Relaxed structures: SnGe3

In SnGe3, every Sn atom was replaced by Si or Pb. Each began in the structure of SnGe3, and the atoms and the lattice relaxed within its symmetry.

PbGe3 (P3m1), relaxed in PBE (GPAW):
{"group": "P3m1", "cell": {"a": 4.279, "c": 7.136}, "sites": [["Ge", "1a", 0, 0, 0.4555], ["Ge", "1c", "2/3", "1/3", 0.5632], ["Ge", "1c", "2/3", "1/3", 0.9149], ["Pb", "1a", 0, 0, 0.0665]]}

PbGe3 (P3m1), held on the lattice of SnGe3, relaxed in PBE (GPAW):
{"group": "P3m1", "cell": {"a": 4.219, "c": 6.972}, "sites": [["Ge", "1a", 0, 0, 0.4562], ["Ge", "1c", "2/3", "1/3", 0.5616], ["Ge", "1c", "2/3", "1/3", 0.9153], ["Pb", "1a", 0, 0, 0.0669]]}
